Relaxed structures: Pd3Bi2Se2

Biaxial strain was applied to Pd3Bi2Se2 in the (100) plane. Positive strain is tensile. Indices refer to the conventional cell of the ordered crystal (C2/m). The atoms and the rest of the lattice relaxed, so that the only stress is the imposed one.

Pd3Bi2Se2 (C2/m), relaxed in PBE (GPAW):
{"group": "C2/m", "cell": {"a": 11.962, "b": 8.569, "c": 8.535, "beta": 133.44}, "sites": [["Bi", "4i", 0.2062, 0, 0.6895], ["Bi", "4i", 0.2499, 0, 0.2625], ["Pd", "4f", 0.25, 0.25, 0.5], ["Pd", "4h", 0, 0.2831, 0.5], ["Pd", "4i", 0.0286, 0, 0.8088], ["Se", "8j", 0.03, 0.2896, 0.8184]]}

Pd3Bi2Se2 (C2/m), relaxed in LDA (SIESTA):
{"group": "C2/m", "cell": {"a": 11.632, "b": 8.365, "c": 8.349, "beta": 133.45}, "sites": [["Bi", "4i", 0.2143, 0, 0.6986], ["Bi", "4i", 0.2497, 0, 0.259], ["Pd", "4f", 0.25, 0.25, 0.5], ["Pd", "4h", 0, 0.2788, 0.5], ["Pd", "4i", 0.0259, 0, 0.8035], ["Se", "8j", 0.0349, 0.2949, 0.8274]]}

Pd3Bi2Se2 (C2/m), -1% biaxial strain in the (100) plane, relaxed in PBE (GPAW):
{"group": "C2/m", "cell": {"a": 11.997, "b": 8.483, "c": 8.451, "beta": 132.89}, "sites": [["Bi", "4i", 0.2046, 0, 0.6914], ["Bi", "4i", 0.2496, 0.5, 0.7392], ["Pd", "4f", 0.25, 0.25, 0.5], ["Pd", "4h", 0, 0.2845, 0.5], ["Pd", "4i", 0.0264, 0, 0.8088], ["Se", "8j", 0.0266, 0.2922, 0.818]]}

Pd3Bi2Se2 (C2/m), -1% biaxial strain in the (100) plane, relaxed in LDA (SIESTA):
{"group": "C2/m", "cell": {"a": 11.672, "b": 8.282, "c": 8.265, "beta": 132.81}, "sites": [["Bi", "4i", 0.2112, 0, 0.6992], ["Bi", "4i", 0.2496, 0.5, 0.7429], ["Pd", "4f", 0.25, 0.25, 0.5], ["Pd", "4h", 0, 0.2808, 0.5], ["Pd", "4i", 0.0233, 0, 0.8039], ["Se", "8j", 0.0308, 0.2975, 0.8266]]}

Pd3Bi2Se2 (C2/m), +1% biaxial strain in the (100) plane, relaxed in PBE (GPAW):
{"group": "C2/m", "cell": {"a": 11.93, "b": 8.654, "c": 8.591, "beta": 133.77}, "sites": [["Bi", "4i", 0.0146, 0, 0.2639], ["Bi", "4i", 0.0203, 0.5, 0.3125], ["Pd", "4f", 0.25, 0.25, 0.5], ["Pd", "4h", 0, 0.2182, 0.5], ["Pd", "4i", 0.2218, 0, 0.191], ["Se", "8j", 0.2148, 0.2872, 0.1814]]}

Pd3Bi2Se2 (C2/m), +1% biaxial strain in the (100) plane, relaxed in LDA (SIESTA):
{"group": "C2/m", "cell": {"a": 11.599, "b": 8.449, "c": 8.341, "beta": 133.43}, "sites": [["Bi", "4i", 0.0116, 0, 0.2607], ["Bi", "4i", 0.0192, 0.5, 0.302], ["Pd", "4f", 0.25, 0.25, 0.5], ["Pd", "4h", 0, 0.223, 0.5], ["Pd", "4i", 0.2249, 0, 0.1966], ["Se", "8j", 0.2108, 0.2924, 0.1719]]}

Pd3Bi2Se2 (C2/m), +2% biaxial strain in the (100) plane, relaxed in PBE (GPAW):
{"group": "C2/m", "cell": {"a": 11.91, "b": 8.74, "c": 8.497, "beta": 133.08}, "sites": [["Bi", "4i", 0.0163, 0, 0.265], ["Bi", "4i", 0.0237, 0.5, 0.3144], ["Pd", "4f", 0.25, 0.25, 0.5], ["Pd", "4h", 0, 0.2193, 0.5], ["Pd", "4i", 0.2238, 0, 0.1913], ["Se", "8j", 0.2179, 0.2847, 0.1812]]}

Pd3Bi2Se2 (C2/m), +2% biaxial strain in the (100) plane, relaxed in LDA (SIESTA):
{"group": "C2/m", "cell": {"a": 11.578, "b": 8.533, "c": 8.239, "beta": 132.72}, "sites": [["Bi", "4i", 0.0137, 0, 0.2623], ["Bi", "4i", 0.0225, 0.5, 0.3025], ["Pd", "4f", 0.25, 0.25, 0.5], ["Pd", "4h", 0, 0.2245, 0.5], ["Pd", "4i", 0.2271, 0, 0.1967], ["Se", "8j", 0.2139, 0.2899, 0.1712]]}

Pd3Bi2Se2 (C2/m), +2% biaxial strain in the (100) plane, other dimensions held, relaxed in PBE (GPAW):
{"group": "C2/m", "cell": {"a": 12.076, "b": 8.74, "c": 8.691, "beta": 133.9}, "sites": [["Bi", "4i", 0.0163, 0, 0.2655], ["Bi", "4i", 0.0223, 0.5, 0.3207], ["Pd", "4f", 0.25, 0.25, 0.5], ["Pd", "4h", 0, 0.2161, 0.5], ["Pd", "4i", 0.221, 0, 0.1903], ["Se", "8j", 0.217, 0.2846, 0.1859]]}

Pd3Bi2Se2 (C2/m), +2% biaxial strain in the (100) plane, other dimensions held, relaxed in LDA (SIESTA):
{"group": "C2/m", "cell": {"a": 11.741, "b": 8.533, "c": 8.452, "beta": 133.56}, "sites": [["Bi", "4i", 0.0134, 0, 0.2624], ["Bi", "4i", 0.0201, 0.5, 0.3082], ["Pd", "4f", 0.25, 0.25, 0.5], ["Pd", "4h", 0, 0.2203, 0.5], ["Pd", "4i", 0.2233, 0, 0.1943], ["Se", "8j", 0.2128, 0.29, 0.1765]]}
